Crystal record: Bi4Sb2Se3Te6 (Cm)

The starting structure is that of Bi2Te3 (R-3m), with 1/3 of the Te replaced by Se and 1/3 of the Bi replaced by Sb in one ordered arrangement.

The geometry is from PBE+D3(BJ) (VASP, 450 eV cutoff) under symmetry constraints. Values from the machine-learned potential PET-OMAD-S+D3(BJ) follow a separate relaxation.

Computing times, on virtual CPUs of a shared server
Method | k-points | One run
PBE+D3(BJ) (VASP) | 6×3×6 | 4.8 min on 6 CPUs
PET-OMAD-S+D3(BJ) | n/a | under 1 s on 1 CPU
One run is the wall time to compute the 15-atom cell from scratch, at fixed geometry with those k-points, plus any analysis of its bands, orbitals and charges, which differs between methods.

Spin-orbit coupling is left out of the properties listed below, though the crystal holds Bi and Te.

Band gap (eV): PBE+D3(BJ) gives 0.06
Formation energy (eV/atom): PBE+D3(BJ) gives −0.250, PET-OMAD-S+D3(BJ) gives −0.242
Volume per atom (Å³): PBE+D3(BJ) gives 31.13, PET-OMAD-S+D3(BJ) gives 29.24
Bulk modulus (GPa): PET-OMAD-S+D3(BJ) gives 45

The PBE+D3(BJ) gap is so narrow that the bands may be crossed or inverted. The hybrid PBE0@PBE in the program GPAW has no result, as it needs a gap in the underlying bands, and they have none.

At 0 K, PET-OMAD-S+D3(BJ) finds no imaginary vibration in a supercell of 60 atoms.

data_Bi4Sb2Se3Te6
_symmetry_space_group_name_H-M 'Cm'
_symmetry_Int_Tables_number 8
_cell_length_a 22.19
_cell_length_b 4.264
_cell_length_c 10.166
_cell_angle_alpha 90
_cell_angle_beta 103.87
_cell_angle_gamma 90
loop_
_atom_site_label
_atom_site_fract_x
_atom_site_fract_y
_atom_site_fract_z
Se1 0.0757 0 0.6418
Se2 0.6678 0 0.0009
Se3 0.3319 0 0.9975
Sb1 0.8641 0 0.8132
Sb2 0.7989 0 0.1806
Te1 0.2673 0 0.3594
Te2 0.9994 0 0.9936
Te3 0.9246 0 0.3738
Te4 0.7374 0 0.6292
Te5 0.5956 0 0.3714
Te6 0.4014 0 0.6417
Bi1 0.2003 0 0.8105
Bi2 0.1337 0 0.1914
Bi3 0.5389 0 0.7978
Bi4 0.4628 0 0.1973